Crystal record: Ti2ZrMoS8 (C2/m)

Ti2ZrMoS8 was derived from Ti2SnMoS8 (C2/m; itself made from SnS2 by substitution) by replacing Sn by Zr.

Method
We optimised the atoms and lattice with plane-wave PBEsol in VASP, keeping the symmetry. For comparison we relaxed it with the machine-learned potential MACE-MPA-0.

Computing times, on virtual CPUs of a shared server
Method | k-points | One run
PBEsol (VASP) | 6×6×5 | 2.2 min on 6 CPUs
LAK (VASP) | 6×6×5 | 6.3 min on 8 CPUs
MACE-MPA-0 | n/a | under 1 s on 1 CPU
One run is the wall time to compute the 12-atom cell from scratch, at fixed geometry with those k-points, plus any analysis of its bands, orbitals and charges, which differs between methods.

The density of states is a broadened average over interpolated bands, and can be 20% or more from the value at the Fermi level itself. The formation energy's elemental references include the S8 molecule.

Structure
The crystal is monoclinic (C2/m). Its primitive cell in POSCAR format:
Ti2ZrMoS8
1.0
-3.418 5.733 -0.1016
3.418 5.733 -0.1016
0 -3.7927 -5.7316
S Ti Mo Zr
8 2 1 1
Direct
0.7416 0.2604 0.2621
0.2483 0.2483 0.7457
0.2604 0.2604 0.2612
0.2604 0.7416 0.2621
0.2584 0.7396 0.7379
0.7517 0.7517 0.2543
0.7396 0.7396 0.7388
0.7396 0.2584 0.7379
0.5 0 0.5
0 0.5 0.5
0 0 0.5
0 0 0

Stability
At 0 K, MACE-MPA-0 finds it unstable, with imaginary vibration at the zone centre (down to 91i cm⁻¹).

Properties
Method | Formation energy (eV/atom) | Volume per atom (Å³) | Bulk modulus (GPa) | Density of states within 0.4 eV of E_F (states/eV per atom)
PBEsol | −1.192 | 18.94 | n/a | 0.40
MACE-MPA-0 | −1.121 | 20.22 | 47 | n/a

It has no band gap in PBEsol, and the states at the Fermi level are mainly Mo d, S p and Ti d. The tight-binding model GFN1-xTB disagrees on the density of states within 0.4 eV of E_F, giving 0.80 states/eV per atom.